Computed properties of C17Fe5PtO16 (P-1)

C17Fe5PtO16 was built from C17Fe5NiO16 (P-1) by replacing Ni by Pt.

Method
The geometry is from HSE06+D3 (VASP, 520 eV cutoff) under symmetry constraints. Values from r2SCAN+D3(BJ) (our DFT code) follow a separate relaxation.

Computing times, on virtual CPUs of a shared AMD EPYC server
Method | k-points | One run
HSE06+D3 (VASP) | 2×2×1 | not given
r2SCAN+D3(BJ) (our DFT code) | 3×3×1 | 1.7 min on 6 CPUs
r2SCAN+rVV10 (our DFT code) | 3×3×1 | 43 s on 6 CPUs
HISS (our DFT code) | 2×1×1 | 3.2 min on 6 CPUs
One run is the wall time to compute the 78-atom cell from scratch, at fixed geometry with those k-points, plus any analysis of its bands, orbitals and charges, which differs between methods. Semilocal runs correct the energies, forces and stresses of HSE06+D3 (VASP) for a coarse k-mesh, and a single run's time leaves them out.

The properties listed below are for a state with no moment on Fe. Spin-orbit coupling is left out of the properties listed below, though the crystal holds Pt. The formation energy's elemental references include diamond-cubic C. HSE06+D3 (VASP): In tests on layered crystals, this functional mostly had a layer's own lattice within 1%, but put the layers 2 to 3% too far apart. The HSE06+D3 k-mesh is coarse, which can put its gap about 0.05 eV off.

Properties
Property | Method and value
Band gap (eV) | HSE06+D3 gives 2.58, r2SCAN+D3(BJ) gives 1.84
Formation energy (eV/atom) | r2SCAN+D3(BJ) gives −0.650
Volume per atom (Å³) | HSE06+D3 gives 14.87, r2SCAN+D3(BJ) gives 14.31

In HSE06+D3 the gap is direct.

Stability
At 0 K, rVV10 in our DFT code finds no imaginary vibration at the zone centre, though the machine-learned potential PET-OMat-S+D3(BJ) finds almost no stiffness against one strain.

Structure
The crystal is triclinic (P-1). Its primitive cell in extended XYZ format, in Å:
78
Lattice="9.0434 -0.1213 -0.2866 4.2032 8.3921 -0.0992 1.2163 0.5818 15.1474" pbc="T T T"
C 5.163 6.405 3.783
C 9.3 2.447 10.979
C 7.452 6.814 6.916
C 7.01 2.039 7.846
C 11.564 6.944 1.622
C 2.899 1.909 13.139
C 3.505 4.719 1.566
C 10.958 4.134 13.196
C 4.868 6.819 0.848
C 9.595 2.034 13.913
C 0.978 0.706 5.447
C 13.485 8.147 9.314
C 0.853 1.121 2.88
C 13.61 7.731 11.882
C 7.836 0.417 3.789
C 6.627 8.435 10.973
C 7.32 8.243 1.814
C 7.143 0.609 12.948
C 7.699 5.8 1.731
C 6.764 3.052 13.031
C 7.987 7.042 3.979
C 6.476 1.811 10.782
C 6.076 3.619 2.154
C 8.387 5.233 12.608
C 4.549 3.234 4.13
C 9.914 5.619 10.631
C 6.985 4.051 4.553
C 7.477 4.801 10.209
C 11.398 4.9 4.103
C 3.064 3.952 10.659
C 11.84 6.87 5.658
C 2.623 1.982 9.104
C 4.201 5 6.418
C 10.262 3.852 8.343
O 8.123 6.89 7.84
O 6.339 1.963 6.922
O 10.569 7.421 1.319
O 3.894 1.431 13.443
O 3.101 3.79 1.03
O 11.362 5.063 13.731
O 6.379 7.768 14.944
O 8.084 1.085 -0.183
O 1.175 1.431 6.314
O 13.287 7.421 8.448
O 10.083 1.898 1.91
O 4.379 6.954 12.852
O 6.829 0.96 3.805
O 7.634 7.893 10.956
O 3.632 0.701 1.349
O 10.831 8.152 13.413
O 8.446 5.175 1.128
O 6.017 3.677 13.634
O 9.126 7.208 4.168
O 5.337 1.645 10.594
O 6.338 2.963 1.255
O 8.125 5.89 13.506
O 3.934 2.313 4.428
O 10.529 6.54 10.333
O 7.901 3.589 5.064
O 6.562 5.264 9.698
O 10.454 4.315 3.817
O 4.009 4.537 10.945
O 11.188 7.477 6.376
O 3.275 1.375 8.386
O 4.372 4.389 7.375
O 10.09 4.464 7.386
Fe 4.035 6.241 2.295
Fe 10.428 2.612 12.466
Fe 4.609 8.224 3.901
Fe 9.854 0.628 10.861
Fe 6.655 6.848 2.688
Fe 7.808 2.004 12.074
Fe 5.587 4.555 3.574
Fe 8.876 4.298 11.187
Fe 3.778 5.899 4.957
Fe 10.685 2.953 9.804
Pt 6.442 6.682 5.355
Pt 8.021 2.171 9.407